Relaxed structures: AgAlS2

The amount of Na in AgAlS2 was varied, by putting it in place of one Al atom in cells of 64, 40 and 16 atoms. In each cell the atoms and the lattice relaxed.

Na substituting for Al in AgAlS2 (I-42d), 6.25% Na, relaxed in r2SCAN (our DFT code):
{"group": "I-4", "cell": {"a": 11.466, "c": 20.889}, "sites": [["Ag", "2a", 0, 0, 0], ["Ag", "2b", 0, 0, 0.5], ["Ag", "4f", 0, 0.5, 0.503], ["Ag", "8g", 0.0004, 0.2498, 0.3737], ["Ag", "8g", 0.0028, 0.7529, 0.8778], ["Ag", "8g", 0.2458, 0.7502, 0.2494], ["Al", "2c", 0, 0.5, 0.25], ["Al", "4e", 0, 0, 0.2497], ["Al", "8g", 0.0005, 0.7484, 0.1245], ["Al", "8g", 0.0073, 0.2449, 0.6236], ["Al", "8g", 0.2478, 0.7492, 0.5022], ["Na", "2d", 0, 0.5, 0.75], ["S", "8g", 0.101, 0.8748, 0.6876], ["S", "8g", 0.1016, 0.3758, 0.1875], ["S", "8g", 0.1019, 0.8757, 0.1856], ["S", "8g", 0.1212, 0.36, 0.6789], ["S", "8g", 0.1225, 0.1503, 0.0601], ["S", "8g", 0.1231, 0.6491, 0.5648], ["S", "8g", 0.1249, 0.646, 0.0621], ["S", "8g", 0.1279, 0.1407, 0.5585]]}

Na substituting for Al in AgAlS2 (I-42d), 6.25% Na, relaxed in PBEsol (our DFT code):
{"group": "I-4", "cell": {"a": 11.268, "c": 21.081}, "sites": [["Ag", "2a", 0, 0, 0], ["Ag", "2b", 0, 0, 0.5], ["Ag", "4f", 0, 0.5, 0.5027], ["Ag", "8g", 0.0015, 0.7542, 0.8783], ["Ag", "8g", 0.0016, 0.2498, 0.374], ["Ag", "8g", 0.2458, 0.75, 0.2496], ["Al", "2c", 0, 0.5, 0.25], ["Al", "4e", 0, 0, 0.25], ["Al", "8g", 0.0006, 0.7481, 0.1248], ["Al", "8g", 0.0075, 0.2452, 0.6236], ["Al", "8g", 0.2482, 0.7492, 0.502], ["Na", "2d", 0, 0.5, 0.75], ["S", "8g", 0.1051, 0.8741, 0.6877], ["S", "8g", 0.1059, 0.8754, 0.1861], ["S", "8g", 0.1059, 0.3765, 0.1873], ["S", "8g", 0.122, 0.1463, 0.0603], ["S", "8g", 0.1233, 0.6452, 0.5645], ["S", "8g", 0.1245, 0.6422, 0.062], ["S", "8g", 0.1247, 0.361, 0.6788], ["S", "8g", 0.1287, 0.1372, 0.5591]]}

Na substituting for Al in AgAlS2 (I-42d), 6.25% Na, relaxed in vdW-DF2 (VASP):
{"group": "I-4", "cell": {"a": 11.85, "c": 21.293}, "sites": [["Ag", "2a", 0, 0, 0], ["Ag", "2b", 0, 0, 0.5], ["Ag", "4f", 0, 0.5, 0.5027], ["Ag", "8g", 0.0006, 0.2506, 0.3737], ["Ag", "8g", 0.0028, 0.7502, 0.8758], ["Ag", "8g", 0.2474, 0.7514, 0.2504], ["Al", "2c", 0, 0.5, 0.25], ["Al", "4e", 0, 0, 0.2498], ["Al", "8g", 0.0005, 0.7491, 0.1244], ["Al", "8g", 0.0068, 0.2443, 0.6231], ["Al", "8g", 0.2477, 0.7488, 0.5021], ["Na", "2d", 0, 0.5, 0.75], ["S", "8g", 0.0971, 0.8753, 0.6874], ["S", "8g", 0.0973, 0.3753, 0.1876], ["S", "8g", 0.0979, 0.8758, 0.1858], ["S", "8g", 0.1143, 0.36, 0.6794], ["S", "8g", 0.1229, 0.6531, 0.5646], ["S", "8g", 0.1233, 0.1539, 0.0605], ["S", "8g", 0.1251, 0.6509, 0.0622], ["S", "8g", 0.1278, 0.1445, 0.5583]]}

Na substituting for Al in AgAlS2 (I-42d), 6.25% Na, relaxed in HSE06 (our DFT code):
{"group": "I-4", "cell": {"a": 11.494, "c": 20.969}, "sites": [["Ag", "2a", 0, 0, 0], ["Ag", "2b", 0, 0, 0.5], ["Ag", "4f", 0, 0.5, 0.5026], ["Ag", "8g", 0.0005, 0.2501, 0.3742], ["Ag", "8g", 0.0027, 0.7526, 0.8775], ["Ag", "8g", 0.2458, 0.7503, 0.2503], ["Al", "2c", 0, 0.5, 0.25], ["Al", "4e", 0, 0, 0.25], ["Al", "8g", 0.0006, 0.7489, 0.1247], ["Al", "8g", 0.0064, 0.2443, 0.6231], ["Al", "8g", 0.2482, 0.749, 0.5021], ["Na", "2d", 0, 0.5, 0.75], ["S", "8g", 0.1007, 0.8749, 0.6874], ["S", "8g", 0.1007, 0.3759, 0.1873], ["S", "8g", 0.1014, 0.8758, 0.186], ["S", "8g", 0.1201, 0.3593, 0.6783], ["S", "8g", 0.1226, 0.1506, 0.0604], ["S", "8g", 0.1233, 0.6497, 0.5645], ["S", "8g", 0.1247, 0.6474, 0.0622], ["S", "8g", 0.1277, 0.1415, 0.5582]]}

Na substituting for Al in AgAlS2 (I-42d), 10% Na, relaxed in r2SCAN (our DFT code):
{"group": "I-4", "cell": {"a": 12.766, "c": 10.6}, "sites": [["Ag", "2b", 0, 0, 0.5], ["Ag", "2d", 0, 0.5, 0.75], ["Ag", "8g", 0.0943, 0.7977, 0.2348], ["Ag", "8g", 0.103, 0.2962, 0.9898], ["Al", "2a", 0, 0, 0], ["Al", "8g", 0.1058, 0.2968, 0.5109], ["Al", "8g", 0.1061, 0.8025, 0.7473], ["Na", "2c", 0, 0.5, 0.25], ["S", "8g", 0.0272, 0.1388, 0.8716], ["S", "8g", 0.0402, 0.6708, 0.6295], ["S", "8g", 0.0617, 0.6472, 0.0958], ["S", "8g", 0.0655, 0.1615, 0.3783], ["S", "8g", 0.2438, 0.7455, 0.8649]]}

Na substituting for Al in AgAlS2 (I-42d), 10% Na, relaxed in PBEsol (our DFT code):
{"group": "I-4", "cell": {"a": 12.563, "c": 10.664}, "sites": [["Ag", "2b", 0, 0, 0.5], ["Ag", "2d", 0, 0.5, 0.75], ["Ag", "8g", 0.0945, 0.7976, 0.2354], ["Ag", "8g", 0.1041, 0.2955, 0.9887], ["Al", "2a", 0, 0, 0], ["Al", "8g", 0.1057, 0.2967, 0.5104], ["Al", "8g", 0.1065, 0.8026, 0.7475], ["Na", "2c", 0, 0.5, 0.25], ["S", "8g", 0.0302, 0.1401, 0.8712], ["S", "8g", 0.0418, 0.6678, 0.6295], ["S", "8g", 0.0598, 0.6495, 0.0959], ["S", "8g", 0.062, 0.1601, 0.3777], ["S", "8g", 0.2468, 0.7471, 0.8658]]}

Na substituting for Al in AgAlS2 (I-42d), 10% Na, relaxed in vdW-DF2 (VASP):
{"group": "I-4", "cell": {"a": 13.199, "c": 10.799}, "sites": [["Ag", "2b", 0, 0, 0.5], ["Ag", "2d", 0, 0.5, 0.75], ["Ag", "8g", 0.0937, 0.7955, 0.2373], ["Ag", "8g", 0.1007, 0.2988, 0.993], ["Al", "2a", 0, 0, 0], ["Al", "8g", 0.1043, 0.8029, 0.7474], ["Al", "8g", 0.1063, 0.2966, 0.5113], ["Na", "2c", 0, 0.5, 0.25], ["S", "8g", 0.0254, 0.1373, 0.8722], ["S", "8g", 0.038, 0.6743, 0.6294], ["S", "8g", 0.0648, 0.6421, 0.0981], ["S", "8g", 0.0694, 0.1623, 0.379], ["S", "8g", 0.2391, 0.7447, 0.8647]]}

Na substituting for Al in AgAlS2 (I-42d), 25% Na, relaxed in r2SCAN (our DFT code):
16
Lattice="-2.862 -2.7765 5.517 2.862 2.7765 5.517 -5.7961 5.6245 0" pbc="T T T"
Ag -0.049 -0.016 0.115
S -1.594 1.607 1.122
S -4.114 4.221 1.441
Na -2.88 0.018 2.816
Al -2.916 5.607 2.822
S -1.439 4.483 4.143
S -4.393 6.731 4.143
S -4.478 1.542 4.282
S -7.078 4.118 4.282
Al -5.765 0.186 5.474
Al -5.791 5.474 5.474
Ag -2.849 2.828 5.632
S -1.304 1.205 6.639
S -4.581 4.216 6.958
Ag -2.88 0.018 8.191
Ag -2.916 5.607 8.187

Na substituting for Al in AgAlS2 (I-42d), 25% Na, relaxed in PBEsol (our DFT code):
16
Lattice="-2.8332 -2.7267 5.5514 2.8332 2.7267 5.5514 -5.713 5.4982 0" pbc="T T T"
S -1.535 1.556 1.138
S -4.09 4.12 1.45
Na -2.845 0.011 2.842
Al -2.868 5.487 2.834
S -1.397 4.344 4.158
S -4.339 6.63 4.158
S -4.412 1.541 4.326
S -6.991 3.98 4.326
Al -5.691 0.165 5.511
Al -5.712 5.355 5.511
Ag 2.774 2.671 5.645
Ag -2.798 2.804 5.645
S -1.322 1.193 6.689
S -4.48 4.127 7.002
Ag -2.845 0.011 8.234
Ag -2.868 5.487 8.251

Na substituting for Al in AgAlS2 (I-42d), 25% Na, relaxed in vdW-DF2 (VASP):
16
Lattice="-2.9329 -2.907 5.6063 2.9329 2.907 5.6063 -5.9298 5.8788 0" pbc="T T T"
Ag -0.074 0.027 0.067
S -1.683 1.69 1.166
S -4.179 4.434 1.47
Na -2.949 0.016 2.831
Al -2.981 5.863 2.877
S -1.47 4.745 4.231
S -4.492 6.98 4.231
S -4.578 1.517 4.329
S -7.249 4.394 4.329
Al -5.901 0.203 5.584
Al -5.927 5.708 5.584
Ag -2.891 2.912 5.674
S -1.282 1.249 6.772
S -4.716 4.384 7.077
Ag -2.949 0.016 8.347
Ag -2.981 5.863 8.314
